Computed properties of SrNiPdInSi (Pma2)

This crystal was built from SrPd2GaSi (P4/nmm) by making a 2 + 2 superlattice of Pd and Ni (110) planes (on the ordered crystal's own axes), then replacing Ga by In.

How was it computed?
We optimised the atoms and lattice with plane-wave r2SCAN in our DFT code, keeping the symmetry. For comparison we relaxed it with the hybrid HSE06 (our DFT code) and PBEsol (our DFT code).

Computing times, on virtual CPUs of a shared AMD EPYC server
Method | k-points | One run
r2SCAN (our DFT code) | 6×6×4 | 3.8 min on 2 CPUs
r2SCAN (VASP) | 6×6×4 | not given
PBEsol (our DFT code) | 6×6×4 | 2.5 min on 2 CPUs
r2SCAN (our DFT code, second run) | 6×6×4 | 3.2 min on 2 CPUs
HLE17 (VASP) | 6×6×4 | not given
HSE06 (our DFT code) | 6×6×4 | 3 min on 16 CPUs
One run is the wall time to compute the 20-atom cell from scratch, at fixed geometry with those k-points, plus any analysis of its bands, orbitals and charges, which differs between methods.

The properties listed below are for a state with no moment on Ni. HSE06 tends to make a metal's bands too wide and its moments too large, so a GGA is often nearer to measurement. The density of states is a broadened average over interpolated bands, and can be 20% or more from the value at the Fermi level itself.

Where are the atoms?
The crystal is orthorhombic (Pma2). Its primitive cell in fractional coordinates:
a, b, c = 6.133, 6.143, 10.318 Å; α, β, γ = 90°, 90°, 90°
Si 0.75 0.2301 0.1131
Si 0.25 0.7727 0.0961
Si 0.25 0.2301 0.8869
Si 0.75 0.7727 0.9039
In 0 0.0052 0.5
In 0.5 0.4924 0.5
In 0.5 0.0052 0.5
In 0 0.4924 0.5
Sr 0.75 0.2527 0.7686
Sr 0.25 0.7458 0.7658
Sr 0.25 0.2527 0.2314
Sr 0.75 0.7458 0.2342
Ni 0 0.0079 0
Ni 0.5 0.0079 0
Ni 0.75 0.2463 0.3365
Ni 0.25 0.2463 0.6635
Pd 0.5 0.496 0
Pd 0 0.496 0
Pd 0.25 0.7508 0.3301
Pd 0.75 0.7508 0.6699

What does the calculation predict?
Property | r2SCAN | HSE06 | PBEsol
Formation energy (eV/atom) | −0.596 | −0.611 | −0.590
Volume per atom (Å³) | 19.44 | 19.53 | 18.97
Density of states within 0.4 eV of E_F (states/eV per atom) | 0.55 | 0.44 | 0.59

It has no band gap in r2SCAN. It has none in HSE06 either.

What is known of its stability?
At 0 K, the machine-learned potential MACE-MPA-0 finds no imaginary vibration in a supercell of 80 atoms.